Crystal record: Hf4ZrTiSn2 (I4/mmm)

Hf4ZrTiSn2 was built from Ti3Sn (Pm-3m) by replacing 83.3% of the Ti by Zr in an ordered pattern, then replacing 80% of the Zr by Hf in an ordered pattern.

The geometry is from r2SCAN (our DFT code, 500 eV cutoff) under symmetry constraints. Single-point runs followed with RPA@r2SCAN (VASP). Values from PBEsol (our DFT code) follow a separate relaxation.

Computing times, on virtual CPUs of a shared AMD EPYC server
Method | k-points | One run
r2SCAN (our DFT code) | 8×8×8 | 94 s on 1 CPU
PBEsol (our DFT code) | 8×8×8 | 64 s on 1 CPU
RPA@r2SCAN (VASP) | n/a | not given
One run is the wall time to compute the 8-atom cell from scratch, at fixed geometry with those k-points, plus any analysis of its bands, orbitals and charges, which differs between methods. The RPA's time for a cell covers about twenty starts of its program, on the primitive cell and several k-meshes, which count as one run.

The RPA's numerical error is about 5 meV per atom in a crystal with a clear gap and 15 in one without, or at times three times that, so it doesn't resolve smaller differences. The density of states is a broadened average over interpolated bands, and can be 20% or more from the value at the Fermi level itself.

Formation energy (eV/atom): r2SCAN gives −0.275, PBEsol gives −0.307, RPA@r2SCAN gives −0.286
Volume per atom (Å³): r2SCAN gives 21.10, PBEsol gives 20.49
Bulk modulus (GPa): PBEsol gives 118
Density of states within 0.4 eV of E_F (states/eV per atom): r2SCAN gives 1.03, PBEsol gives 1.15
Shear modulus (GPa): PBEsol gives 46
Debye temperature from elasticity (K): PBEsol gives 250

It has no band gap in r2SCAN, and the states at the Fermi level are mainly Hf d and Ti d.

At 0 K, r2SCAN finds no imaginary vibration at the zone centre. Its r2SCAN energy of mixing from Zr5TiSn2 and Hf5TiSn2 in the I4/mmm structure is +4 meV/atom. In RPA@r2SCAN (VASP), at the r2SCAN geometry, this crystal's energy of mixing from Zr5TiSn2 and Hf5TiSn2 in the I4/mmm structure is 2.7 meV/atom. Between two structures, the frozen 4f shell of Hf can add up to 5 meV per atom for each 1% by which their volumes differ.

The crystal is tetragonal (I4/mmm). Its primitive cell in extended XYZ format, in Å:
8
Lattice="4.3606 0 4.3995 4.3606 0 -4.3995 4.3606 4.3995 0" pbc="T T T"
Hf 2.18 0 2.2
Hf 2.18 0 -2.2
Hf 2.18 2.2 0
Hf 6.541 2.2 0
Ti 4.361 2.2 -2.2
Zr 4.361 2.2 2.2
Sn 0 0 0
Sn 4.361 0 0